Crystal record: CdHg5S4Te2 (P3m1)

This crystal was derived from CdZn5S4Te2 (P3m1; itself made from ZnS by substitution) by replacing Zn by Hg.

How was it computed?
Our DFT code relaxed the cell in r2SCAN, with our DFT code's soft PAW datasets, plane waves to 500 eV, Gaussian smearing of 0.02 eV. A copy was also relaxed with PBEsol (our DFT code) and the machine-learned potential SevenNet-0.

Computing times, on virtual CPUs of a shared AMD EPYC server
Method | k-points | One run
r2SCAN (our DFT code) | 7×7×1 | 60 s on 1 CPU
PBEsol (our DFT code) | 7×7×1 | 32 s on 1 CPU
TASK (VASP) | 7×7×1 | not given
SCAN (VASP) | 7×7×1 | not given
SevenNet-0 | n/a | under 1 s on 1 CPU
One run is the wall time to compute the 12-atom cell from scratch, at fixed geometry with those k-points, plus any analysis of its bands, orbitals and charges, which differs between methods.

The formation energy's elemental references include the S8 molecule.

What does the calculation predict?
Formation energy (eV/atom): r2SCAN gives −0.276, PBEsol gives −0.216, SevenNet-0 gives −0.208
Volume per atom (Å³): r2SCAN gives 28.90, PBEsol gives 28.08, SevenNet-0 gives 29.96
Bulk modulus (GPa): PBEsol gives 51, SevenNet-0 gives 40
Shear modulus (GPa): PBEsol gives 14, SevenNet-0 gives 10
Debye temperature from elasticity (K): PBEsol gives 153, SevenNet-0 gives 128

It has no band gap in r2SCAN. The hybrid r2SCANh in our DFT code has no result, as its electronic state failed the program's own checks. The hybrid HSE06 in the program VASP has no result, as it failed a test of convergence.

What is known of its stability?
At 0 K, r2SCAN finds no imaginary vibration at the zone centre.

Where are the atoms?
Trigonal, P3m1 (No. 156), with a = 4.338 Å, c = 21.283 Å
S 1b (1/3, 2/3, 0.1084), 1c (2/3, 1/3, 0.6425), 1b (1/3, 2/3, 0.7989), 1c (2/3, 1/3, 0.9555)
Hg 1c (2/3, 1/3, 0.1437), 1b (1/3, 2/3, 0.3346), 1c (2/3, 1/3, 0.5229), 1b (1/3, 2/3, 0.6776), 1c (2/3, 1/3, 0.8341)
Cd 1b (1/3, 2/3, 0.9880)
Te 1c (2/3, 1/3, 0.2777), 1b (1/3, 2/3, 0.4661)